Relaxed structures: FeCo2Ge

Biaxial strain was applied to FeCo2Ge in the (001) plane. Positive strain is tensile. The atoms and the rest of the lattice relaxed, so that the only stress is the imposed one.

FeCo2Ge (Fm-3m), spin-polarized, relaxed in PBEsol (VASP):
{"group": "Fm-3m", "cell": {"a": 5.649}, "sites": [["Co", "8c", 0.25, 0.25, 0.25], ["Fe", "4a", 0, 0, 0], ["Ge", "4b", 0, 0, 0.5]]}

FeCo2Ge (Fm-3m), spin-polarized, relaxed in mBEEF (VASP):
{"group": "Fm-3m", "cell": {"a": 5.682}, "sites": [["Co", "8c", 0.25, 0.25, 0.25], ["Fe", "4a", 0, 0, 0], ["Ge", "4b", 0, 0, 0.5]]}

FeCo2Ge (Fm-3m), -1% biaxial strain in the (001) plane, spin-polarized, relaxed in PBEsol (VASP):
{"group": "I4/mmm", "cell": {"a": 3.954, "c": 5.745}, "sites": [["Co", "4d", 0, 0.5, 0.25], ["Fe", "2a", 0, 0, 0], ["Ge", "2b", 0, 0, 0.5]]}

FeCo2Ge (Fm-3m), +1% biaxial strain in the (001) plane, spin-polarized, relaxed in PBEsol (VASP):
{"group": "I4/mmm", "cell": {"a": 4.034, "c": 5.568}, "sites": [["Co", "4d", 0, 0.5, 0.25], ["Fe", "2a", 0, 0, 0], ["Ge", "2b", 0, 0, 0.5]]}

FeCo2Ge (Fm-3m), +1% biaxial strain in the (001) plane, spin-polarized, relaxed in r2SCAN (VASP):
{"group": "I4/mmm", "cell": {"a": 4.073, "c": 5.641}, "sites": [["Co", "4d", 0, 0.5, 0.25], ["Fe", "2a", 0, 0, 0], ["Ge", "2b", 0, 0, 0.5]]}

FeCo2Ge (Fm-3m), +1% biaxial strain in the (001) plane, spin-polarized, relaxed in mBEEF (VASP):
{"group": "I4/mmm", "cell": {"a": 4.058, "c": 5.619}, "sites": [["Co", "4d", 0, 0.5, 0.25], ["Fe", "2a", 0, 0, 0], ["Ge", "2b", 0, 0, 0.5]]}

FeCo2Ge (Fm-3m), +2% biaxial strain in the (001) plane, spin-polarized, relaxed in PBEsol (VASP):
{"group": "I4/mmm", "cell": {"a": 4.074, "c": 5.496}, "sites": [["Co", "4d", 0, 0.5, 0.25], ["Fe", "2a", 0, 0, 0], ["Ge", "2b", 0, 0, 0.5]]}

FeCo2Ge (Fm-3m), +2% biaxial strain in the (001) plane, spin-polarized, relaxed in LDA (Quantum ESPRESSO):
{"group": "I4/mmm", "cell": {"a": 4.026, "c": 5.413}, "sites": [["Co", "4d", 0, 0.5, 0.25], ["Fe", "2a", 0, 0, 0], ["Ge", "2b", 0, 0, 0.5]]}

FeCo2Ge (Fm-3m), +2% biaxial strain in the (001) plane, spin-polarized, relaxed in r2SCAN (VASP):
{"group": "I4/mmm", "cell": {"a": 4.113, "c": 5.584}, "sites": [["Co", "4d", 0, 0.5, 0.25], ["Fe", "2a", 0, 0, 0], ["Ge", "2b", 0, 0, 0.5]]}

FeCo2Ge (Fm-3m), +2% biaxial strain in the (001) plane, spin-polarized, relaxed in mBEEF (VASP):
{"group": "I4/mmm", "cell": {"a": 4.098, "c": 5.565}, "sites": [["Co", "4d", 0, 0.5, 0.25], ["Fe", "2a", 0, 0, 0], ["Ge", "2b", 0, 0, 0.5]]}

FeCo2Ge (Fm-3m), +2% biaxial strain in the (001) plane, other dimensions held, spin-polarized, relaxed in PBEsol (VASP):
{"group": "I4/mmm", "cell": {"a": 4.074, "c": 5.649}, "sites": [["Co", "4d", 0, 0.5, 0.25], ["Fe", "2a", 0, 0, 0], ["Ge", "2b", 0, 0, 0.5]]}

FeCo2Ge (Fm-3m), +2% biaxial strain in the (001) plane, other dimensions held, spin-polarized, relaxed in r2SCAN (VASP):
{"group": "I4/mmm", "cell": {"a": 4.113, "c": 5.702}, "sites": [["Co", "4d", 0, 0.5, 0.25], ["Fe", "2a", 0, 0, 0], ["Ge", "2b", 0, 0, 0.5]]}

FeCo2Ge (Fm-3m), +2% biaxial strain in the (001) plane, other dimensions held, spin-polarized, relaxed in mBEEF (VASP):
{"group": "I4/mmm", "cell": {"a": 4.098, "c": 5.681}, "sites": [["Co", "4d", 0, 0.5, 0.25], ["Fe", "2a", 0, 0, 0], ["Ge", "2b", 0, 0, 0.5]]}
